Orthorhombic K2Au2I3Br3 from first principles

K2Au2I3Br3 was modelled from Cs2Au2I3Br3 (Fmm2; itself made from CsAuBr3 by substitution) by replacing Cs by K.

PBEsol: plane-wave DFT (GPAW), gave the structure
HSEsol: hybrid DFT (VASP), at the PBEsol geometry
SevenNet-l3i5: machine-learned potential, relaxed for itself

Computing times, on virtual CPUs of a shared server
Method | k-points | One run
PBEsol (GPAW) | 4×4×4 | 3.6 min on 2 CPUs
HSEsol (VASP) | 2×2×2 | not given
SevenNet-l3i5 | n/a | under 1 s on 1 CPU
One run is the wall time to compute the 10-atom cell from scratch, at fixed geometry with those k-points, plus any analysis of its bands, orbitals and charges, which differs between methods.

A machine-learned potential finds that this structure, once disturbed, distorts and gains at least 12 meV per atom. The HSEsol k-mesh misses a band edge, which was reached by a step of 0.13 eV along the PBEsol bands. Spin-orbit coupling is left out of the properties listed below, though the crystal holds I. The formation energy's elemental references include the Br2 molecule and the I2 molecule.

Band gap (eV): PBEsol gives 0.12, HSEsol gives 0.38
Formation energy (eV/atom): PBEsol gives −0.867, SevenNet-l3i5 gives −0.841
Volume per atom (Å³): PBEsol gives 35.82, SevenNet-l3i5 gives 38.51

The PBEsol gap is so narrow that the bands may be crossed or inverted. In VASP, PBEsol gives a band gap of 0.20 eV. Local-orbital PBEsol+D3(BJ) in the program SIESTA disagrees on the volume per atom, giving 32.94 Å³.

At 0 K, SevenNet-l3i5 finds a vibration that is very soft or unstable.

data_K2Au2I3Br3
_symmetry_space_group_name_H-M 'Fmm2'
_symmetry_Int_Tables_number 42
_cell_length_a 10.934
_cell_length_b 11.31
_cell_length_c 11.587
_cell_angle_alpha 90
_cell_angle_beta 90
_cell_angle_gamma 90
loop_
_atom_site_label
_atom_site_fract_x
_atom_site_fract_y
_atom_site_fract_z
Br1 0 0 0.7294
Br2 0.2279 0 0.0148
I1 0 0.2395 0.0014
I2 0 0 0.2882
K1 0.25 0.25 0.2128
Au1 0 0 0.0097
Au2 0 0 0.5146